Relaxed structures: CuSn2

Films of CuSn2 with (001) faces were cut to different thicknesses. Each has the bulk's composition, and bare surfaces. The in-plane lattice was held at the bulk's, and all atoms relaxed.

CuSn2 (Pnma), relaxed in r2SCAN+SOC (our DFT code):
{"group": "Pnma", "cell": {"a": 5.36, "b": 4.101, "c": 11.673}, "sites": [["Cu", "4c", 0.1299, 0.25, 0.9719], ["Sn", "4c", 0.112, 0.75, 0.8151], ["Sn", "4c", 0.1219, 0.25, 0.5916]]}

CuSn2 (Pnma), relaxed in LDA (CP2K):
{"group": "Pnma", "cell": {"a": 5.296, "b": 3.995, "c": 11.57}, "sites": [["Cu", "4c", 0.1323, 0.25, 0.9729], ["Sn", "4c", 0.1171, 0.75, 0.8151], ["Sn", "4c", 0.1211, 0.25, 0.5942]]}

The (001) surface of CuSn2 (Pnma), 5.9 Å film, relaxed in r2SCAN (our DFT code):
6
Lattice="5.3576 0 0 0 4.0999 0 0 0 17.2929" pbc="T T F"
Sn 1.548 1.025 6.674
Sn 4.626 3.075 7.447
Cu 1.963 3.075 8.49
Cu 3.394 1.025 8.803
Sn 0.732 1.025 9.846
Sn 3.81 3.075 10.619

The (001) surface of CuSn2 (Pnma), 5.9 Å film, relaxed in PBEsol (our DFT code):
6
Lattice="5.3327 0 0 0 4.0081 0 0 0 17.2929" pbc="T T F"
Sn 1.593 1.002 6.664
Sn 4.597 3.006 7.429
Cu 1.936 3.006 8.491
Cu 3.397 1.002 8.802
Sn 0.736 1.002 9.864
Sn 3.74 3.006 10.629

The (001) surface of CuSn2 (Pnma), 5.9 Å film, relaxed in r2SCAN+SOC (our DFT code):
6
Lattice="5.3597 0 0 0 4.101 0 0 0 17.2929" pbc="T T F"
Sn 1.546 1.025 6.676
Sn 4.627 3.076 7.449
Cu 1.966 3.076 8.491
Cu 3.394 1.025 8.802
Sn 0.733 1.025 9.844
Sn 3.814 3.076 10.617

The (001) surface of CuSn2 (Pnma), 5.9 Å film, relaxed in LDA (CP2K):
6
Lattice="5.2969 0 0 0 3.9945 0 0 0 17.2929" pbc="T T F"
Sn 1.559 0.999 6.685
Sn 4.561 2.996 7.431
Cu 1.925 2.996 8.495
Cu 3.372 0.999 8.798
Sn 0.736 0.999 9.862
Sn 3.738 2.996 10.608

The (001) surface of CuSn2 (Pnma), 11.7 Å film, relaxed in r2SCAN (our DFT code):
12
Lattice="5.3576 0 0 0 4.0999 0 0 0 23.1545" pbc="T T F"
Sn 2.404 1.025 6.48
Sn 4.606 3.075 7.457
Cu 1.865 3.075 8.315
Cu 3.327 1.025 9.022
Sn 0.63 1.025 9.677
Sn 3.241 3.075 10.812
Sn 0.562 3.075 12.343
Sn 3.308 1.025 13.478
Cu 0.649 1.025 14.132
Cu 4.544 3.075 14.84
Sn 1.927 3.075 15.698
Sn 5.083 1.025 16.675

The (001) surface of CuSn2 (Pnma), 11.7 Å film, relaxed in PBEsol (our DFT code):
12
Lattice="5.3327 0 0 0 4.0081 0 0 0 23.1545" pbc="T T F"
Sn 2.084 1.002 6.534
Sn 4.638 3.006 7.402
Cu 1.922 3.006 8.405
Cu 3.376 1.002 8.947
Sn 0.649 1.002 9.72
Sn 3.329 3.006 10.805
Sn 0.663 3.006 12.35
Sn 3.316 1.002 13.434
Cu 0.709 1.002 14.208
Cu 4.589 3.006 14.749
Sn 1.972 3.006 15.753
Sn 4.75 1.002 16.621

The (001) surface of CuSn2 (Pnma), 11.7 Å film, relaxed in r2SCAN+SOC (our DFT code):
12
Lattice="5.3597 0 0 0 4.101 0 0 0 23.1545" pbc="T T F"
Sn 2.411 1.025 6.485
Sn 4.609 3.076 7.46
Cu 1.866 3.076 8.321
Cu 3.327 1.025 9.03
Sn 0.626 1.025 9.679
Sn 3.24 3.076 10.817
Sn 0.56 3.076 12.338
Sn 3.306 1.025 13.475
Cu 0.647 1.025 14.125
Cu 4.546 3.076 14.833
Sn 1.929 3.076 15.694
Sn 5.091 1.025 16.669

The (001) surface of CuSn2 (Pnma), 11.7 Å film, relaxed in LDA (CP2K):
12
Lattice="5.2969 0 0 0 3.9945 0 0 0 23.1545" pbc="T T F"
Sn 2.212 0.999 6.569
Sn 4.592 2.996 7.462
Cu 1.873 2.996 8.415
Cu 3.323 0.999 9.018
Sn 0.622 0.999 9.739
Sn 3.269 2.996 10.832
Sn 0.62 2.996 12.322
Sn 3.271 0.999 13.416
Cu 0.675 0.999 14.136
Cu 4.521 2.996 14.74
Sn 1.943 2.996 15.692
Sn 4.861 0.999 16.586

The (001) surface of CuSn2 (Pnma), 17.6 Å film, relaxed in r2SCAN (our DFT code):
18
Lattice="5.3576 0 0 0 4.0999 0 0 0 29.0162" pbc="T T F"
Sn 2.451 1.025 6.524
Sn 4.685 3.075 7.461
Cu 1.933 3.075 8.339
Cu 3.401 1.025 9.047
Sn 0.691 1.025 9.681
Sn 3.282 3.075 10.821
Sn 0.602 3.075 12.368
Sn 3.338 1.025 13.406
Cu 0.697 1.025 14.174
Cu 4.66 3.075 14.842
Sn 2.02 3.075 15.611
Sn 4.756 1.025 16.648
Sn 2.076 1.025 18.195
Sn 4.667 3.075 19.335
Cu 1.957 3.075 19.969
Cu 3.425 1.025 20.677
Sn 0.673 1.025 21.555
Sn 2.907 3.075 22.492

The (001) surface of CuSn2 (Pnma), 17.6 Å film, relaxed in PBEsol (our DFT code):
18
Lattice="5.3327 0 0 0 4.0081 0 0 0 29.0162" pbc="T T F"
Sn 2.283 1.002 6.539
Sn 4.685 3.006 7.424
Cu 1.931 3.006 8.377
Cu 3.407 1.002 8.992
Sn 0.682 1.002 9.735
Sn 3.325 3.006 10.798
Sn 0.648 3.006 12.371
Sn 3.317 1.002 13.363
Cu 0.712 1.002 14.204
Cu 4.62 3.006 14.812
Sn 2.016 3.006 15.653
Sn 4.685 1.002 16.645
Sn 2.008 1.002 18.218
Sn 4.65 3.006 19.282
Cu 1.926 3.006 20.024
Cu 3.401 1.002 20.639
Sn 0.648 1.002 21.592
Sn 3.05 3.006 22.477

The (001) surface of CuSn2 (Pnma), 17.6 Å film, relaxed in r2SCAN+SOC (our DFT code):
18
Lattice="5.3597 0 0 0 4.101 0 0 0 29.0162" pbc="T T F"
Sn 2.456 1.025 6.528
Sn 4.684 3.076 7.464
Cu 1.931 3.076 8.344
Cu 3.397 1.025 9.054
Sn 0.684 1.025 9.681
Sn 3.278 3.076 10.828
Sn 0.598 3.076 12.367
Sn 3.337 1.025 13.407
Cu 0.696 1.025 14.172
Cu 4.664 3.076 14.844
Sn 2.022 3.076 15.609
Sn 4.761 1.025 16.649
Sn 2.081 1.025 18.188
Sn 4.676 3.076 19.335
Cu 1.963 3.076 19.962
Cu 3.429 1.025 20.673
Sn 0.676 1.025 21.552
Sn 2.904 3.076 22.488

The (001) surface of CuSn2 (Pnma), 17.6 Å film, relaxed in LDA (CP2K):
18
Lattice="5.2969 0 0 0 3.9945 0 0 0 29.0162" pbc="T T F"
Sn 2.328 0.999 6.617
Sn 4.641 2.996 7.504
Cu 1.896 2.996 8.433
Cu 3.358 0.999 9.081
Sn 0.655 0.999 9.773
Sn 3.274 2.996 10.858
Sn 0.62 2.996 12.381
Sn 3.289 0.999 13.387
Cu 0.7 0.999 14.193
Cu 4.597 2.996 14.824
Sn 2.008 2.996 15.629
Sn 4.677 0.999 16.636
Sn 2.023 0.999 18.158
Sn 4.642 2.996 19.243
Cu 1.939 2.996 19.935
Cu 3.401 0.999 20.583
Sn 0.656 0.999 21.512
Sn 2.968 2.996 22.399
